Relaxed structures: GaAl4P4As

Films of GaAl4P4As with (010) faces were cut to different thicknesses. Each has the bulk's composition, and bare surfaces. Indices refer to the conventional cell of the ordered crystal (Cm). The in-plane lattice was held at the bulk's, and all atoms relaxed.

The (010) surface of GaAl4P4As (Cm), 3.9 Å film, relaxed in PBE (VASP):
20
Lattice="11.7622 0.0035 0 -2.6082 9.2525 0 0 0 14.9628" pbc="T T F"
As -0.239 4.234 6.13
P 1.117 7.959 6.308
P 10.217 0.516 6.356
P 5.048 2.405 6.354
P 6.338 6.087 6.385
Al 3.522 0.854 7.223
Al 9.975 2.678 7.219
Al -0.442 6.444 7.173
Al 4.801 4.55 7.255
Ga 6.086 8.241 7.284
Ga 1.509 3.613 7.679
Al 8.099 5.482 7.74
Al 2.79 7.303 7.744
Al -2.384 9.175 7.708
Al 6.743 1.819 7.79
P 1.761 1.459 8.578
P 3.031 5.141 8.607
P 9.625 7.033 8.609
P 8.302 3.334 8.655
As 4.338 8.862 8.833

The (010) surface of GaAl4P4As (Cm), 5.9 Å film, relaxed in PBE (VASP):
30
Lattice="11.7622 0.0035 0 -2.6082 9.2525 0 0 0 16.9256" pbc="T T F"
As 0.024 4.16 6.185
P 10.491 0.448 6.33
P 5.2 2.348 6.334
P 6.565 5.97 6.335
P 1.28 7.895 6.329
Ga 6.148 8.217 6.848
Al 3.475 0.872 6.895
Al 9.978 2.668 6.868
Al 4.77 4.572 6.896
Al -0.477 6.456 6.861
Al 11.565 0.08 8.463
P 1.788 1.45 8.463
Al 6.284 1.996 8.463
P 8.325 3.29 8.463
Ga 1.103 3.774 8.463
P 3.082 5.169 8.463
Al 7.655 5.604 8.463
P 9.623 7.011 8.463
Al 2.32 7.462 8.463
As 4.378 8.857 8.463
Al 3.475 0.872 10.031
Al 4.77 4.572 10.03
Al 9.978 2.668 10.058
Al -0.477 6.456 10.065
Ga 6.148 8.217 10.077
P 10.491 0.448 10.595
P 5.2 2.348 10.592
P 6.565 5.97 10.59
P 1.28 7.895 10.596
As 0.024 4.16 10.741

The (010) surface of GaAl4P4As (Cm), 7.9 Å film, relaxed in PBE (VASP):
40
Lattice="11.7622 0.0035 0 -2.6082 9.2525 0 0 0 18.8884" pbc="T T F"
As 0.022 4.16 6.167
P 10.488 0.458 6.327
P 5.198 2.342 6.315
P 6.58 5.978 6.322
P 1.283 7.88 6.322
Ga 6.189 8.205 6.935
Al 3.538 0.838 7.003
Al 10.033 2.66 6.981
Al 4.841 4.551 6.989
Al -0.423 6.429 6.978
Al 6.374 1.966 8.334
Ga 1.224 3.724 8.318
Al 2.419 7.411 8.345
Al 11.634 0.058 8.364
Al 7.73 5.598 8.362
P 1.849 1.411 8.519
P 8.363 3.286 8.511
P 3.158 5.138 8.508
P 9.671 7.005 8.528
As 4.434 8.839 8.497
P 10.343 0.514 10.381
P 5.094 2.377 10.36
As -0.143 4.211 10.391
P 6.426 6.039 10.369
P 1.178 7.911 10.377
Al 3.153 0.97 10.526
Al 9.604 2.787 10.544
Al 4.449 4.682 10.524
Al -0.811 6.59 10.554
Ga 5.801 8.352 10.57
Al 6.762 1.804 11.91
Al 8.115 5.466 11.885
Al 2.848 7.284 11.908
Al -2.344 9.176 11.9
Ga 1.612 3.577 11.953
P 2.003 1.35 12.567
P 8.468 3.256 12.566
P 3.303 5.082 12.561
P 9.775 6.97 12.574
As 4.599 8.788 12.721
